Relaxed structures: HfNbCN

In HfNbCN, one Nb atom in 7 was replaced by Zr, Ta or Bi. All runs used one cell of 28 atoms, in which the atoms and the lattice relaxed.

Zr substituting for Nb in HfNbCN (R3m), 1 in 7, relaxed in PBEsol (VASP):
{"group": "R3", "cell": {"a": 8.394, "c": 15.644}, "sites": [["C", "3a", 0, 0, 0.0005], ["C", "9b", 0.0468, 0.8092, 0.6657], ["C", "9b", 0.1404, 0.4254, 0.999], ["Hf", "3a", 0, 0, 0.7489], ["Hf", "9b", 0.0474, 0.8088, 0.4152], ["Hf", "9b", 0.1439, 0.4274, 0.7485], ["N", "3a", 0, 0, 0.4995], ["N", "9b", 0.0501, 0.8082, 0.1666], ["N", "9b", 0.1426, 0.4284, 0.4999], ["Nb", "9b", 0.0451, 0.8124, 0.9195], ["Nb", "9b", 0.144, 0.4329, 0.2531], ["Zr", "3a", 0, 0, 0.2488]]}

Ta substituting for Nb in HfNbCN (R3m), 1 in 7, relaxed in PBEsol (VASP):
{"group": "R3", "cell": {"a": 8.367, "c": 15.585}, "sites": [["C", "3a", 0, 0, 0.0003], ["C", "9b", 0.0468, 0.2361, 0.6687], ["C", "9b", 0.1423, 0.714, 0.0011], ["Hf", "3a", 0, 0, 0.2515], ["Hf", "9b", 0.0472, 0.2386, 0.9188], ["Hf", "9b", 0.1415, 0.7139, 0.2511], ["N", "3a", 0, 0, 0.5005], ["N", "9b", 0.0474, 0.2382, 0.1667], ["N", "9b", 0.1452, 0.7137, 0.4989], ["Nb", "9b", 0.0459, 0.2349, 0.414], ["Nb", "9b", 0.1447, 0.7129, 0.7476], ["Ta", "3a", 0, 0, 0.7475]]}

Bi substituting for Nb in HfNbCN (R3m), 1 in 7, relaxed in PBEsol (VASP):
{"group": "R3", "cell": {"a": 8.483, "c": 15.693}, "sites": [["Bi", "3a", 0, 0, 0.2531], ["C", "3a", 0, 0, 0.0044], ["C", "9b", 0.0467, 0.8084, 0.6662], ["C", "9b", 0.1342, 0.4159, 0.9993], ["Hf", "3a", 0, 0, 0.749], ["Hf", "9b", 0.0527, 0.8115, 0.415], ["Hf", "9b", 0.1468, 0.427, 0.7498], ["N", "3a", 0, 0, 0.4965], ["N", "9b", 0.0536, 0.7951, 0.1639], ["N", "9b", 0.1411, 0.4288, 0.4992], ["Nb", "9b", 0.0394, 0.8167, 0.9201], ["Nb", "9b", 0.1496, 0.4432, 0.2523]]}
